Relaxed structures: CSi3

One point defect at a time was put into CSi3: Si vacancy (next to 3 C); C-on-Si antisite (next to 1 C). The perfect cell has 36 atoms. Its lattice was held, and the atoms relaxed.

A neutral Si vacancy (next to 3 C) in CSi3 (P3m1), 36-atom cell, relaxed in PBEsol (GPAW):
{"group": "R3m", "cell": {"a": 10.083, "c": 17.773}, "sites": [["C", "9b", 0.2197, 0.1098, 0.0936], ["C", "9b", 0.2214, 0.4427, 0.0929], ["C", "9b", 0.2218, 0.4436, 0.4252], ["Si", "3a", 0, 0, 0.1287], ["Si", "3a", 0, 0, 0.2595], ["Si", "3a", 0, 0, 0.4557], ["Si", "3a", 0, 0, 0.5887], ["Si", "3a", 0, 0, 0.8018], ["Si", "9b", 0.1664, 0.0832, 0.986], ["Si", "9b", 0.2192, 0.4384, 0.9846], ["Si", "9b", 0.221, 0.442, 0.3179], ["Si", "18c", 0.0006, 0.3321, 0.7897], ["Si", "18c", 0.0186, 0.343, 0.59]]}

A neutral C-on-Si antisite (next to 1 C) in CSi3 (P3m1), 36-atom cell, relaxed in PBEsol (GPAW):
{"group": "R3m", "cell": {"a": 10.083, "c": 17.773}, "sites": [["C", "3a", 0, 0, 0.2001], ["C", "3a", 0, 0, 0.2921], ["C", "3a", 0, 0, 0.6447], ["C", "3a", 0, 0, 0.9813], ["C", "18c", 0.0031, 0.3347, 0.6459], ["Si", "3a", 0, 0, 0.5369], ["Si", "3a", 0, 0, 0.8742], ["Si", "9b", 0.0972, 0.1943, 0.1514], ["Si", "9b", 0.1095, 0.219, 0.8084], ["Si", "9b", 0.1095, 0.2191, 0.0143], ["Si", "9b", 0.1099, 0.2197, 0.4713], ["Si", "9b", 0.1103, 0.2206, 0.3365], ["Si", "9b", 0.1111, 0.5555, 0.3426], ["Si", "18c", 0.0008, 0.3335, 0.2036]]}
